Relaxed structures: WMoSSe3

In WMoSSe3, one S atom in 4 was replaced by P, As or Br. All runs used one cell of 24 atoms, in which the atoms and the lattice relaxed.

P substituting for S in WMoSSe3 (P3m1), 1 in 4, relaxed in rev-vdW-DF2 (VASP):
{"group": "P3m1", "cell": {"a": 6.56, "c": 12.702}, "sites": [["Mo", "1a", 0, 0, 0.7554], ["Mo", "3d", 0.0003, 0.5001, 0.7561], ["P", "1a", 0, 0, 0.1186], ["S", "3d", 0.0008, 0.5004, 0.1204], ["Se", "1a", 0, 0, 0.3738], ["Se", "1c", "2/3", "1/3", 0.6234], ["Se", "1c", "2/3", "1/3", 0.8882], ["Se", "3d", 0.1658, 0.3317, 0.8884], ["Se", "3d", 0.1669, 0.3338, 0.623], ["Se", "3d", 0.501, 0.002, 0.3738], ["W", "1c", "2/3", "1/3", 0.2389], ["W", "3d", 0.1662, 0.3325, 0.2389]]}

As substituting for S in WMoSSe3 (P3m1), 1 in 4, relaxed in rev-vdW-DF2 (VASP):
{"group": "P3m1", "cell": {"a": 6.572, "c": 12.742}, "sites": [["As", "1a", 0, 0, 0.109], ["Mo", "1a", 0, 0, 0.7549], ["Mo", "3d", 0.0001, 0.5, 0.7553], ["S", "3d", 0.0005, 0.5002, 0.1228], ["Se", "1a", 0, 0, 0.3727], ["Se", "1c", "2/3", "1/3", 0.6232], ["Se", "1c", "2/3", "1/3", 0.8871], ["Se", "3d", 0.1662, 0.3323, 0.887], ["Se", "3d", 0.1668, 0.3335, 0.6229], ["Se", "3d", 0.5011, 0.0023, 0.3754], ["W", "1c", "2/3", "1/3", 0.2406], ["W", "3d", 0.1679, 0.3359, 0.2408]]}

Br substituting for S in WMoSSe3 (P3m1), 1 in 4, relaxed in rev-vdW-DF2 (VASP):
{"group": "P3m1", "cell": {"a": 6.543, "c": 12.95}, "sites": [["Br", "1a", 0, 0, 0.1082], ["Mo", "1a", 0, 0, 0.7512], ["Mo", "3d", 0.5003, 0.0006, 0.751], ["S", "3d", 0.5005, 0.001, 0.1269], ["Se", "1a", 0, 0, 0.3738], ["Se", "1c", "2/3", "1/3", 0.6205], ["Se", "1c", "2/3", "1/3", 0.8821], ["Se", "3d", 0.0004, 0.5002, 0.3798], ["Se", "3d", 0.1666, 0.3333, 0.6207], ["Se", "3d", 0.1671, 0.3342, 0.8814], ["W", "1c", "2/3", "1/3", 0.2459], ["W", "3d", 0.172, 0.344, 0.2462]]}
